Relaxed structures: Ni9GaAl2

A uniaxial stress strained Ni9GaAl2 along [100]. Positive strain is tensile. The atoms and the rest of the lattice relaxed, so that the only stress is the imposed one.

Ni9GaAl2 (P4/mmm), +1% uniaxial strain along [100], spin-polarized, relaxed in LDA (VASP):
{"group": "Pmmm", "cell": {"a": 3.472, "b": 3.521, "c": 10.424}, "sites": [["Al", "2q", 0, 0, 0.1667], ["Ga", "1c", 0, 0, 0.5], ["Ni", "1b", 0.5, 0, 0], ["Ni", "1e", 0, 0.5, 0], ["Ni", "1h", 0.5, 0.5, 0.5], ["Ni", "2r", 0, 0.5, 0.333], ["Ni", "2s", 0.5, 0, 0.3331], ["Ni", "2t", 0.5, 0.5, 0.1664]]}

Ni9GaAl2 (P4/mmm), +2% uniaxial strain along [100], spin-polarized, relaxed in LDA (VASP):
{"group": "Pmmm", "cell": {"a": 3.459, "b": 3.556, "c": 10.383}, "sites": [["Al", "2q", 0, 0, 0.1667], ["Ga", "1c", 0, 0, 0.5], ["Ni", "1b", 0.5, 0, 0], ["Ni", "1e", 0, 0.5, 0], ["Ni", "1h", 0.5, 0.5, 0.5], ["Ni", "2r", 0, 0.5, 0.333], ["Ni", "2s", 0.5, 0, 0.3332], ["Ni", "2t", 0.5, 0.5, 0.1664]]}

Ni9GaAl2 (P4/mmm), +3% uniaxial strain along [100], spin-polarized, relaxed in LDA (VASP):
{"group": "Pmmm", "cell": {"a": 3.446, "b": 3.59, "c": 10.346}, "sites": [["Al", "2q", 0, 0, 0.1667], ["Ga", "1c", 0, 0, 0.5], ["Ni", "1b", 0.5, 0, 0], ["Ni", "1e", 0, 0.5, 0], ["Ni", "1h", 0.5, 0.5, 0.5], ["Ni", "2r", 0, 0.5, 0.333], ["Ni", "2s", 0.5, 0, 0.3332], ["Ni", "2t", 0.5, 0.5, 0.1664]]}

Ni9GaAl2 (P4/mmm), +3% uniaxial strain along [100], other dimensions held, spin-polarized, relaxed in LDA (VASP):
{"group": "Pmmm", "cell": {"a": 3.486, "b": 3.59, "c": 10.465}, "sites": [["Al", "2q", 0, 0, 0.1667], ["Ga", "1c", 0, 0, 0.5], ["Ni", "1b", 0.5, 0, 0], ["Ni", "1e", 0, 0.5, 0], ["Ni", "1h", 0.5, 0.5, 0.5], ["Ni", "2r", 0, 0.5, 0.333], ["Ni", "2s", 0.5, 0, 0.3333], ["Ni", "2t", 0.5, 0.5, 0.1664]]}
